Fe3Rh3Si2Ge (P-6)

This crystal was derived from MnRhGe (P-62m) by replacing Mn by Fe, then replacing 66.7% of the Ge by Si in an ordered pattern.

Method
We optimised the atoms and lattice with plane-wave PBEsol in GPAW, keeping the symmetry. For comparison we relaxed it with the machine-learned potential SevenNet-l3i5.

Computing times, on virtual CPUs of a shared Intel Xeon server
Method | k-points | One run
PBEsol (GPAW) | 6×6×10 | 2.1 min on 4 CPUs
SevenNet-l3i5 | n/a | under 1 s on 1 CPU
One run is the wall time to compute the 9-atom cell from scratch, at fixed geometry with those k-points, plus any analysis of its bands, orbitals and charges, which differs between methods.

A machine-learned potential finds that this structure, once disturbed, distorts and gains at least 22 meV per atom. The density of states is a broadened average over interpolated bands, and can be 20% or more from the value at the Fermi level itself. The spins were started parallel, and another order may lie lower.

Structure
The crystal is hexagonal, P-6 (No. 174), with a = 6.336 Å, c = 3.417 Å. Its sites are Fe 3k (0.6069, 0.0148, 1/2); Si 1e (2/3, 1/3, 0), 1b (0, 0, 1/2); Ge 1c (1/3, 2/3, 0); Rh 3j (0.2643, 0.0053, 0).

Properties
Property | Method and value
Formation energy (eV/atom) | PBEsol gives −0.400, SevenNet-l3i5 gives −0.450
Spin moment per atom (μB) | PBEsol gives 0.93
Volume per atom (Å³) | PBEsol gives 13.20, SevenNet-l3i5 gives 13.81
Bulk modulus (GPa) | SevenNet-l3i5 gives 153
Density of states within 0.4 eV of E_F (states/eV per atom) | PBEsol gives 0.84

It has no band gap in PBEsol, and the states at the Fermi level are mainly Fe d and Rh d.

Stability
At 0 K, SevenNet-l3i5 finds no imaginary vibration in a supercell of 18 atoms.